Relaxed structures: NaFeAs

In NaFeAs, one Na atom in 8 was replaced by Cd, Hf or W. All runs used one cell of 24 atoms, in which the atoms and the lattice relaxed.

NaFeAs (P4/nmm), spin-polarized, relaxed in PBE (VASP):
{"group": "P4/nmm", "origin": 2, "cell": {"a": 3.955, "c": 6.978}, "sites": [["As", "2c", 0.25, 0.25, 0.1931], ["Fe", "2a", 0.25, 0.75, 0], ["Na", "2c", 0.25, 0.25, 0.6509]]}

Cd substituting for Na in NaFeAs (P4/nmm), 1 in 8, spin-polarized, relaxed in PBE (VASP):
{"group": "I4mm", "cell": {"a": 7.922, "c": 13.779}, "sites": [["As", "2a", 0, 0, 0.0985], ["As", "2a", 0, 0, 0.5966], ["As", "4b", 0, 0.5, 0.0952], ["As", "8c", 0.2461, 0.2461, 0.4028], ["Cd", "2a", 0, 0, 0.8309], ["Fe", "8d", 0, 0.2478, 0.9975], ["Fe", "8d", 0, 0.2491, 0.5016], ["Na", "2a", 0, 0, 0.3231], ["Na", "4b", 0, 0.5, 0.3237], ["Na", "8c", 0.2472, 0.2472, 0.6763]]}

Hf substituting for Na in NaFeAs (P4/nmm), 1 in 8, spin-polarized, relaxed in PBE (VASP):
{"group": "I4mm", "cell": {"a": 7.885, "c": 13.743}, "sites": [["As", "2a", 0, 0, 0.0939], ["As", "2a", 0, 0, 0.6009], ["As", "4b", 0, 0.5, 0.0976], ["As", "8c", 0.248, 0.248, 0.8986], ["Fe", "8d", 0, 0.2501, 0.4979], ["Fe", "8d", 0, 0.2516, 0.9981], ["Hf", "2a", 0, 0, 0.8692], ["Na", "2a", 0, 0, 0.322], ["Na", "4b", 0, 0.5, 0.3217], ["Na", "8c", 0.2471, 0.2471, 0.6743]]}

W substituting for Na in NaFeAs (P4/nmm), 1 in 8, spin-polarized, relaxed in PBE (VASP):
{"group": "I4mm", "cell": {"a": 7.815, "c": 14.11}, "sites": [["As", "2a", 0, 0, 0.1002], ["As", "2a", 0, 0, 0.5823], ["As", "4b", 0, 0.5, 0.1003], ["As", "8c", 0.2431, 0.2431, 0.8971], ["Fe", "8d", 0, 0.25, 0.0007], ["Fe", "8d", 0, 0.2576, 0.4923], ["Na", "2a", 0, 0, 0.3222], ["Na", "4b", 0, 0.5, 0.32], ["Na", "8c", 0.237, 0.237, 0.6755], ["W", "2a", 0, 0, 0.892]]}
